MgCdZn2Se3S (Cm)

MgCdZn2Se3S was derived from MgCdZn2Te4 (Cm; itself made from ZnTe by substitution) by replacing Te by Se, then replacing 25% of the Se by S in an ordered pattern.

Method
PBEsol: plane-wave DFT (GPAW), gave the structure
PBE0: hybrid DFT (VASP), at the PBEsol geometry
PET-OMat-S: machine-learned potential, relaxed for itself

Computing times, on virtual CPUs of a shared server
Method | k-points | One run
PBEsol (GPAW) | 7×4×7 | 4 min on 8 CPUs
r2SCAN (VASP) | 7×4×7 | not given
PBE0 (VASP) | 4×2×4 | not given
PET-OMat-S | n/a | under 1 s on 1 CPU
One run is the wall time to compute the 8-atom cell from scratch, at fixed geometry with those k-points, plus any analysis of its bands, orbitals and charges, which differs between methods.

The formation energy's elemental references include the S8 molecule.

Structure
The crystal is monoclinic (Cm). Its primitive cell in extended XYZ format, in Å:
8
Lattice="0 4.0597 0 -3.3012 0 6.2444 7.5417 -2.0299 -0.0535" pbc="T T T"
Mg 3.492 2.03 0.408
Zn -0.506 2.03 1.074
Zn 1.757 0 3.658
Cd -2.167 0 4.166
S 0.087 0 5.286
Se 5.79 2.03 1.554
Se 1.642 2.03 2.249
Se 3.921 0 4.834

Stability
At 0 K, PET-OMat-S finds no imaginary vibration in a supercell of 16 atoms. Its PBEsol energy of mixing from MgCdZn2Se4 and MgCdZn2S4 in the Cm structure is −7 meV/atom.

Properties
Property | Method and value
Band gap (eV) | PBEsol gives 1.30, PBE0 gives 3.14
Formation energy (eV/atom) | PBEsol gives −0.806, PET-OMat-S gives −0.840
Volume per atom (Å³) | PBEsol gives 23.81, PET-OMat-S gives 25.04
Bulk modulus (GPa) | PET-OMat-S gives 52
Harmonic-mean electron mass (m_e) | PBEsol gives 0.121
Harmonic-mean hole mass (m_e) | PBEsol gives 0.31

In PBEsol the gap is direct; the valence edge is mainly Se p; the conduction edge is mainly Zn s and Se s.